Relaxed structures: HfO2

The outermost plane of O on both faces of a (100) film of HfO2 was replaced by S or Se. The film has 15 atoms in its cell. They relaxed, at the in-plane lattice that an earlier step gave it.

A (100) film of HfO2, about 12 Å thick, relaxed in PBEsol (VASP):
15
Lattice="4.825 0 0 0 3.2131 0 0 0 24.4969" pbc="T T F"
O 3.1 0 6.487
Hf 2.521 1.607 7.472
O 1.316 0 8.306
O 3.832 1.607 8.946
Hf 0.029 0 9.847
O 0.941 1.607 10.771
O 3.346 0 11.317
Hf 2.413 1.607 12.248
O 1.479 0 13.18
O 3.884 1.607 13.726
Hf 4.797 0 14.65
O 0.993 1.607 15.551
O 3.509 0 16.191
Hf 2.304 1.607 17.025
O 1.725 0 18.01

A (100) film of HfO2, about 12 Å thick, with S for the outermost O, relaxed in PBEsol (VASP):
15
Lattice="4.825 0 0 0 3.2131 0 0 0 24.6015" pbc="T T F"
S 3.384 0 6.049
Hf 2.459 1.607 7.579
O 1.353 0 8.363
O 3.818 1.607 9.035
Hf 0.011 0 9.898
O 0.959 1.607 10.807
O 3.369 0 11.391
Hf 2.413 1.607 12.301
O 1.457 0 13.211
O 3.866 1.607 13.794
Hf 4.814 0 14.703
O 1.007 1.607 15.567
O 3.472 0 16.239
Hf 2.366 1.607 17.023
S 1.441 0 18.553

A (100) film of HfO2, about 12 Å thick, with Se for the outermost O, relaxed in PBEsol (VASP):
15
Lattice="4.825 0 0 0 3.2131 0 0 0 24.6015" pbc="T T F"
Se 3.431 0 5.899
Hf 2.444 1.607 7.589
O 1.367 0 8.37
O 3.822 1.607 9.033
Hf 0.008 0 9.899
O 0.959 1.607 10.808
O 3.369 0 11.39
Hf 2.413 1.607 12.301
O 1.456 0 13.211
O 3.867 1.607 13.793
Hf 4.817 0 14.703
O 1.003 1.607 15.568
O 3.458 0 16.231
Hf 2.381 1.607 17.012
Se 1.394 0 18.702
